Computed properties of N2Te3O (Cc)

N2Te3O was built from N2S3O (Cc) by replacing S by Te.

How was it computed?
r2SCAN+D3(BJ): meta-GGA DFT (VASP), gave the structure

Computing times, on virtual CPUs of a shared AMD EPYC server
Method | k-points | One run
r2SCAN+D3(BJ) (VASP) | 5×5×5 | not given
r2SCAN+D3(BJ) (GPAW) | 5×5×5 | 9.5 min on 8 CPUs
r2SCAN (VASP) | 5×5×5 | not given
HSE06+D3(BJ) (VASP) | 3×3×3 | not given
HSEsol (VASP) | 3×3×3 | not given
One run is the wall time to compute the 12-atom cell from scratch, at fixed geometry with those k-points, plus any analysis of its bands, orbitals and charges, which differs between methods.

The cell's proportions changed by 50% as it relaxed. The density of states is a broadened average over interpolated bands, and can be 20% or more from the value at the Fermi level itself.

Where are the atoms?
The crystal is monoclinic (Cc). Its primitive cell in fractional coordinates:
a, b, c = 6.461, 6.461, 8.004 Å; α, β, γ = 119.24°, 119.24°, 90.56°
N 0.9288 0.1191 0.057
N 0.1191 0.9288 0.557
N 0.4171 0.0425 0.0176
N 0.0425 0.4171 0.5176
O 0.5876 0.621 0.7704
O 0.621 0.5876 0.2704
Te 0.3598 0.2681 0.9139
Te 0.2681 0.3598 0.4139
Te 0.7019 0.9206 0.0689
Te 0.9206 0.7019 0.5689
Te 0.2792 0.8086 0.3783
Te 0.8086 0.2792 0.8783

What does the calculation predict?
Method | Formation energy (eV/atom) | Volume per atom (Å³) | Density of states within 0.4 eV of E_F (states/eV per atom)
r2SCAN+D3(BJ) | 0.325 | 20.04 | 0.20

It has no band gap in r2SCAN+D3(BJ), and the states at the Fermi level are mainly Te p.

What is known of its stability?
In r2SCAN+D3(BJ) it is unstable against its elements.